Cubic Ca2CuWO6 from first principles

This crystal was derived from Ba2CoWO6 (I4/mmm) by replacing Co by Cu, then replacing Ba by Ca.

How was it computed?
VASP relaxed the cell in PBEsol, with PBE PAW potentials (O, Ca_sv, Cu, W_sv), a 520 eV cutoff, Gaussian smearing of 0.1 eV. A copy was also relaxed with the machine-learned potential SevenNet-0.

Computing times, on virtual CPUs of a shared server
Method | k-points | One run
PBEsol (VASP) | 7×7×7 | 3.1 min on 2 CPUs
SevenNet-0 | n/a | under 1 s on 1 CPU
One run is the wall time to compute the 10-atom cell from scratch, at fixed geometry with those k-points, plus any analysis of its bands, orbitals and charges, which differs between methods.

A machine-learned potential finds that this structure, once disturbed, distorts and gains at least 120 meV per atom. The density of states is a broadened average over interpolated bands, and can be 20% or more from the value at the Fermi level itself. PBEsol often misses the gap of magnetic compounds like this one. Bulk Ca2CuWO6 was computed with parallel spins. At its relaxed geometry under PBEsol, one antiparallel start ends within 15 meV per magnetic atom, so the true order is left open.

Where are the atoms?
The crystal is cubic (Fm-3m). Its primitive cell in extended XYZ format, in Å:
10
Lattice="-2.7519 3.8918 2.7519 2.7519 3.8918 -2.7519 -2.7519 -3.8918 -2.7519" pbc="T T T"
O -1.405 0 -1.405
O 0 1.987 0
O 1.347 3.892 -1.347
O -1.347 3.892 1.347
O 0 5.797 0
O -1.347 3.892 -1.347
Cu 0 0 0
Ca 0 1.946 -2.752
Ca -2.752 1.946 0
W 0 3.892 0

What is known of its stability?
At 0 K, SevenNet-0 finds it unstable, with imaginary vibration at the zone centre (down to 224i cm⁻¹).

What does the calculation predict?
Formation energy (eV/atom): PBEsol gives −2.231
Spin moment per atom (μB): PBEsol gives 0.10
Volume per atom (Å³): PBEsol gives 11.79, SevenNet-0 gives 12.35
Bulk modulus (GPa): SevenNet-0 gives 140
Density of states at E_F (states/eV per atom): PBEsol gives 0.19

It has no band gap in PBEsol, and the states at the Fermi level are mainly Cu d and O p. In Quantum ESPRESSO, PBEsol converged to another spin state.